Relaxed structures: HfZrCN

Hydrostatic pressure was applied to HfZrCN. The atoms and the lattice relaxed at each pressure.

HfZrCN (P4/mmm), relaxed in BLYP (VASP):
{"group": "P4/mmm", "cell": {"a": 3.307, "c": 4.67}, "sites": [["C", "1c", 0.5, 0.5, 0], ["Hf", "1d", 0.5, 0.5, 0.5], ["N", "1b", 0, 0, 0.5], ["Zr", "1a", 0, 0, 0]]}

HfZrCN (P4/mmm), at 1.5 GPa, relaxed in PBEsol (our DFT code):
{"group": "P4/mmm", "cell": {"a": 3.238, "c": 4.569}, "sites": [["C", "1c", 0.5, 0.5, 0], ["Hf", "1d", 0.5, 0.5, 0.5], ["N", "1b", 0, 0, 0.5], ["Zr", "1a", 0, 0, 0]]}

HfZrCN (P4/mmm), at 1.5 GPa, relaxed in PBE (CP2K):
{"group": "P4/mmm", "cell": {"a": 3.267, "c": 4.613}, "sites": [["C", "1c", 0.5, 0.5, 0], ["Hf", "1d", 0.5, 0.5, 0.5], ["N", "1b", 0, 0, 0.5], ["Zr", "1a", 0, 0, 0]]}

HfZrCN (P4/mmm), at 3 GPa, relaxed in PBEsol (our DFT code):
{"group": "P4/mmm", "cell": {"a": 3.232, "c": 4.561}, "sites": [["C", "1c", 0.5, 0.5, 0], ["Hf", "1d", 0.5, 0.5, 0.5], ["N", "1b", 0, 0, 0.5], ["Zr", "1a", 0, 0, 0]]}

HfZrCN (P4/mmm), at 3 GPa, relaxed in PBE (CP2K):
{"group": "P4/mmm", "cell": {"a": 3.26, "c": 4.604}, "sites": [["C", "1c", 0.5, 0.5, 0], ["Hf", "1d", 0.5, 0.5, 0.5], ["N", "1b", 0, 0, 0.5], ["Zr", "1a", 0, 0, 0]]}

HfZrCN (P4/mmm), at 4.5 GPa, relaxed in PBEsol (our DFT code):
{"group": "P4/mmm", "cell": {"a": 3.226, "c": 4.553}, "sites": [["C", "1c", 0.5, 0.5, 0], ["Hf", "1d", 0.5, 0.5, 0.5], ["N", "1b", 0, 0, 0.5], ["Zr", "1a", 0, 0, 0]]}

HfZrCN (P4/mmm), at 4.5 GPa, relaxed in BLYP (VASP):
{"group": "P4/mmm", "cell": {"a": 3.286, "c": 4.641}, "sites": [["C", "1c", 0.5, 0.5, 0], ["Hf", "1d", 0.5, 0.5, 0.5], ["N", "1b", 0, 0, 0.5], ["Zr", "1a", 0, 0, 0]]}

HfZrCN (P4/mmm), at 4.5 GPa, relaxed in r2SCAN (our DFT code):
{"group": "P4/mmm", "cell": {"a": 3.249, "c": 4.583}, "sites": [["C", "1c", 0.5, 0.5, 0], ["Hf", "1d", 0.5, 0.5, 0.5], ["N", "1b", 0, 0, 0.5], ["Zr", "1a", 0, 0, 0]]}

HfZrCN (P4/mmm), at 4.5 GPa, relaxed in PBE (CP2K):
{"group": "P4/mmm", "cell": {"a": 3.254, "c": 4.595}, "sites": [["C", "1c", 0.5, 0.5, 0], ["Hf", "1d", 0.5, 0.5, 0.5], ["N", "1b", 0, 0, 0.5], ["Zr", "1a", 0, 0, 0]]}
